Relaxed structures: HgZnS2

In HgZnS2, one Zn atom in 7 was replaced by Cu or Sb. All runs used one cell of 28 atoms, in which the atoms and the lattice relaxed.

Cu substituting for Zn in HgZnS2 (R3m), 1 in 7, relaxed in r2SCAN (VASP):
{"group": "R3", "cell": {"a": 10.463, "c": 19.866}, "sites": [["Cu", "3a", 0, 0, 0.213], ["Hg", "3a", 0, 0, 0.7182], ["Hg", "9b", 0.0438, 0.8109, 0.3845], ["Hg", "9b", 0.1408, 0.4269, 0.7207], ["S", "3a", 0, 0, 0.3264], ["S", "3a", 0, 0, 0.8449], ["S", "9b", 0.0467, 0.8089, 0.5116], ["S", "9b", 0.0467, 0.8105, 0.9968], ["S", "9b", 0.1431, 0.4275, 0.3299], ["S", "9b", 0.1454, 0.4315, 0.8461], ["Zn", "9b", 0.0498, 0.8097, 0.8799], ["Zn", "9b", 0.1398, 0.4267, 0.213]]}

Cu substituting for Zn in HgZnS2 (R3m), 1 in 7, relaxed in PBEsol (VASP):
{"group": "R3", "cell": {"a": 10.397, "c": 19.683}, "sites": [["Cu", "3a", 0, 0, 0.2125], ["Hg", "3a", 0, 0, 0.7178], ["Hg", "9b", 0.0438, 0.8116, 0.3846], ["Hg", "9b", 0.1409, 0.427, 0.7202], ["S", "3a", 0, 0, 0.3262], ["S", "3a", 0, 0, 0.8449], ["S", "9b", 0.0468, 0.8102, 0.9972], ["S", "9b", 0.0471, 0.8089, 0.5119], ["S", "9b", 0.1432, 0.4271, 0.3304], ["S", "9b", 0.1465, 0.4332, 0.8462], ["Zn", "9b", 0.0511, 0.8106, 0.8796], ["Zn", "9b", 0.14, 0.4261, 0.2128]]}

Sb substituting for Zn in HgZnS2 (R3m), 1 in 7, relaxed in r2SCAN (VASP):
{"group": "R3", "cell": {"a": 10.715, "c": 19.76}, "sites": [["Hg", "3a", 0, 0, 0.2781], ["Hg", "9b", 0.0496, 0.247, 0.9535], ["Hg", "9b", 0.1517, 0.7101, 0.2822], ["S", "3a", 0, 0, 0.1504], ["S", "3a", 0, 0, 0.6848], ["S", "9b", 0.0553, 0.2373, 0.3335], ["S", "9b", 0.0562, 0.275, 0.8215], ["S", "9b", 0.1398, 0.7079, 0.1525], ["S", "9b", 0.1425, 0.7138, 0.665], ["Sb", "3a", 0, 0, 0.8163], ["Zn", "9b", 0.0386, 0.2264, 0.4498], ["Zn", "9b", 0.1413, 0.7039, 0.7821]]}

Sb substituting for Zn in HgZnS2 (R3m), 1 in 7, relaxed in PBEsol (VASP):
{"group": "R3", "cell": {"a": 10.664, "c": 19.54}, "sites": [["Hg", "3a", 0, 0, 0.7208], ["Hg", "9b", 0.0448, 0.8154, 0.3826], ["Hg", "9b", 0.1361, 0.4214, 0.715], ["S", "3a", 0, 0, 0.3181], ["S", "3a", 0, 0, 0.8491], ["S", "9b", 0.0413, 0.8065, 0.5131], ["S", "9b", 0.0461, 0.8096, 0.0022], ["S", "9b", 0.1146, 0.3916, 0.8462], ["S", "9b", 0.1494, 0.4301, 0.3332], ["Sb", "3a", 0, 0, 0.1852], ["Zn", "9b", 0.0362, 0.8075, 0.8842], ["Zn", "9b", 0.1467, 0.4416, 0.2158]]}
